Relaxed structures: ZrGeO4

In ZrGeO4, one O atom in 24 was replaced by H, P or S. All runs used one cell of 36 atoms, in which the atoms and the lattice relaxed.

H substituting for O in ZrGeO4 (I41/amd), 1 in 24, spin-polarized, relaxed in HSE06:
36
Lattice="0 6.6934 0.0491 6.6846 0 0 3.3423 -3.4161 -9.4507" pbc="T T T"
Ge 6.685 -0.289 -9.362
O 5.446 3.296 -9.08
O 7.923 3.296 -9.08
O 5.418 0.085 -8.154
O 7.952 0.085 -8.154
Zr 3.342 -0.021 -7.827
Ge 6.685 3.348 -7.848
O 3.342 -2.115 -7.507
O 3.342 2.082 -7.492
O 6.685 -2.089 -6.684
O 6.685 2.121 -6.609
Zr 6.685 0.019 -6.298
Ge 3.342 3.318 -6.27
O 2.09 -0.013 -5.886
O 4.595 -0.013 -5.886
O 2.094 3.304 -5.055
O 4.591 3.304 -5.055
Ge 3.342 -0.011 -4.69
Zr 6.685 3.326 -4.698
O 6.685 -1.29 -4.347
O 6.685 1.234 -4.346
O 3.342 5.393 -3.46
O 3.342 1.195 -3.427
Ge 6.685 -0.026 -3.151
Zr 3.342 3.3 -3.162
O 1.261 3.292 -2.747
O 5.424 3.292 -2.747
O 1.258 -0.019 -1.943
O 5.426 -0.019 -1.943
Zr 3.342 -0.209 -1.595
Ge 6.685 3.356 -1.544
H 3.342 1.974 -1.313
O 3.342 4.403 -1.2
O 6.685 2.104 -0.338
O 6.685 4.622 -0.349
Zr 6.685 0.01 -0.008

H substituting for O in ZrGeO4 (I41/amd), 1 in 24, spin-polarized, relaxed in PBEsol:
36
Lattice="0 6.7042 0.0173 6.6888 0 0 3.3444 -3.3767 -9.45" pbc="T T T"
Ge 6.689 -0.242 -9.395
O 5.445 3.331 -9.115
O 7.933 3.331 -9.115
O 5.424 0.076 -8.159
O 7.954 0.076 -8.159
Ge 6.689 3.362 -7.874
Zr 3.344 0.02 -7.842
O 3.344 -2.078 -7.532
O 3.344 2.122 -7.536
O 6.689 -2.079 -6.667
O 6.689 2.134 -6.62
Zr 6.689 0.028 -6.307
Ge 3.344 3.366 -6.311
O 4.597 0.046 -5.917
O 8.78 0.046 -5.917
O 2.096 3.346 -5.077
O 4.592 3.346 -5.077
Ge 3.344 0.068 -4.695
Zr 6.689 3.35 -4.724
O 6.689 -1.268 -4.372
O 6.689 1.258 -4.371
O 3.344 -1.252 -3.523
O 3.344 1.256 -3.381
Ge 6.689 -0.005 -3.159
Zr 3.344 3.366 -3.218
O 1.263 3.317 -2.791
O 5.426 3.317 -2.791
O 1.258 -0.006 -1.933
O 5.431 -0.006 -1.933
Zr 3.344 -0.212 -1.601
Ge 6.689 3.369 -1.568
O 3.344 4.405 -1.254
H 3.344 1.89 -1.164
O 6.689 4.632 -0.355
O 6.689 2.114 -0.346
Zr 6.689 0.016 -0.014

H substituting for O in ZrGeO4 (I41/amd), 1 in 24, spin-polarized, relaxed in r2SCAN:
36
Lattice="0 6.7045 0.0458 6.6964 0 0 3.3482 -3.4169 -9.4757" pbc="T T T"
Ge 6.696 -0.288 -9.393
O 5.453 3.305 -9.102
O 7.94 3.305 -9.102
O 5.426 0.089 -8.185
O 7.966 0.089 -8.185
Zr 3.348 -0.018 -7.852
Ge 6.696 3.354 -7.871
O 3.348 -2.114 -7.525
O 3.348 2.086 -7.51
O 6.696 -2.089 -6.704
O 6.696 2.123 -6.632
Zr 6.696 0.02 -6.316
Ge 3.348 3.327 -6.29
O 2.091 -0.009 -5.902
O 4.605 -0.009 -5.902
O 2.096 3.314 -5.074
O 4.601 3.314 -5.074
Ge 3.348 -0.006 -4.705
Zr 6.696 3.333 -4.712
O 6.696 -1.291 -4.354
O 6.696 1.24 -4.357
O 3.348 5.405 -3.479
O 3.348 1.204 -3.44
Ge 6.696 -0.022 -3.16
Zr 3.348 3.311 -3.174
O 1.265 3.297 -2.753
O 5.432 3.297 -2.753
O 1.262 -0.014 -1.951
O 5.435 -0.014 -1.951
Zr 3.348 -0.205 -1.599
Ge 6.696 3.363 -1.55
H 3.348 1.962 -1.296
O 3.348 4.41 -1.202
O 6.696 4.634 -0.357
O 6.696 2.109 -0.342
Zr 6.696 0.012 -0.007

P substituting for O in ZrGeO4 (I41/amd), 1 in 24, spin-polarized, relaxed in HSE06:
36
Lattice="-0.0004 6.8816 0.0442 6.6828 -0.0003 -0.0072 3.3519 -3.5032 -9.5324" pbc="T T T"
Ge 6.675 0.024 -9.299
O 5.401 3.338 -9.098
O 7.964 3.206 -9.048
O 5.394 0.065 -8.14
O 7.926 0.23 -8.11
Zr 3.317 -0.016 -7.853
Ge 6.67 3.406 -7.885
O 3.307 -2.174 -7.617
O 3.381 2.125 -7.537
O 6.696 -2.155 -6.767
O 6.624 2.187 -6.61
Ge 3.337 3.431 -6.389
Zr 6.666 0.032 -6.276
O 8.765 -0.044 -5.95
O 4.568 -0.067 -5.935
O 2.086 3.411 -5.161
O 4.585 3.462 -5.154
Zr 6.692 3.451 -4.759
Ge 3.32 -0.002 -4.733
O 6.712 -1.278 -4.44
O 6.63 1.265 -4.349
O 3.315 1.277 -3.581
O 3.291 5.564 -3.523
Zr 3.373 3.448 -3.319
Ge 6.632 -0.048 -3.192
O 5.503 3.587 -2.882
O 1.297 3.406 -2.797
O 5.386 -0.173 -1.973
O 1.202 -0.045 -1.962
Zr 3.25 -0.338 -1.636
Ge 6.705 3.445 -1.587
P 3.788 2.028 -1.205
O 3.173 4.673 -1.08
O 6.615 2.126 -0.43
O 6.694 4.677 -0.33
Zr 6.652 6.837 0.023

P substituting for O in ZrGeO4 (I41/amd), 1 in 24, spin-polarized, relaxed in PBEsol:
36
Lattice="-0.0073 6.8554 0.0317 6.692 -0.007 -0.0092 3.3628 -3.476 -9.5037" pbc="T T T"
Ge 6.686 -0.009 -9.317
O 7.958 3.141 -9.061
O 5.412 3.351 -9.115
O 5.396 0.05 -8.138
O 7.924 0.277 -8.093
Ge 6.676 3.396 -7.879
Zr 3.311 -0.004 -7.839
O 3.287 -2.16 -7.61
O 3.406 2.129 -7.539
O 6.725 -2.133 -6.745
O 6.602 2.185 -6.588
Ge 3.34 3.429 -6.365
Zr 6.671 0.044 -6.282
O 8.775 0.002 -5.953
O 4.568 -0.063 -5.933
O 2.09 3.379 -5.124
O 4.586 3.47 -5.119
Zr 6.704 3.45 -4.752
Ge 3.318 0.019 -4.712
O 6.765 -1.262 -4.461
O 6.601 1.276 -4.349
O 3.318 1.27 -3.498
O 3.257 5.549 -3.515
Zr 3.378 3.449 -3.271
Ge 6.631 -0.048 -3.19
O 5.524 3.674 -2.917
O 1.291 3.347 -2.801
O 5.391 -0.227 -1.956
O 1.188 -0.01 -1.935
Zr 3.232 -0.312 -1.615
Ge 6.694 3.435 -1.597
P 4.047 1.994 -1.187
O 3.12 4.603 -1.168
O 6.596 2.113 -0.409
O 6.711 4.654 -0.316
Zr 6.651 6.784 0.013

P substituting for O in ZrGeO4 (I41/amd), 1 in 24, spin-polarized, relaxed in r2SCAN:
36
Lattice="-0.0012 6.8852 0.0416 6.6963 -0.0011 -0.01 3.363 -3.5016 -9.5553" pbc="T T T"
Ge 6.688 0.03 -9.332
O 7.981 3.189 -9.074
O 5.414 3.342 -9.122
O 5.404 0.071 -8.17
O 7.943 0.253 -8.143
Zr 3.323 -0.017 -7.878
Ge 6.688 3.408 -7.908
O 3.309 -2.176 -7.634
O 3.398 2.124 -7.55
O 6.719 -2.148 -6.794
O 6.633 2.189 -6.63
Ge 3.346 3.433 -6.401
Zr 6.681 0.034 -6.299
O 4.581 -0.079 -5.95
O 8.782 -0.041 -5.97
O 2.091 3.41 -5.174
O 4.599 3.472 -5.168
Zr 6.71 3.455 -4.772
Ge 3.327 -0.005 -4.749
O 6.739 -1.279 -4.452
O 6.635 1.272 -4.359
O 3.325 1.279 -3.598
O 3.29 5.564 -3.539
Zr 3.386 3.445 -3.316
Ge 6.644 -0.046 -3.203
O 5.519 3.61 -2.888
O 1.304 3.393 -2.8
O 5.396 -0.184 -1.984
O 1.204 -0.028 -1.968
Zr 3.254 -0.33 -1.645
Ge 6.723 3.451 -1.594
P 3.83 2.026 -1.189
O 3.152 4.67 -1.099
O 6.627 2.133 -0.426
O 6.713 4.686 -0.337
Zr 6.666 6.837 0.022
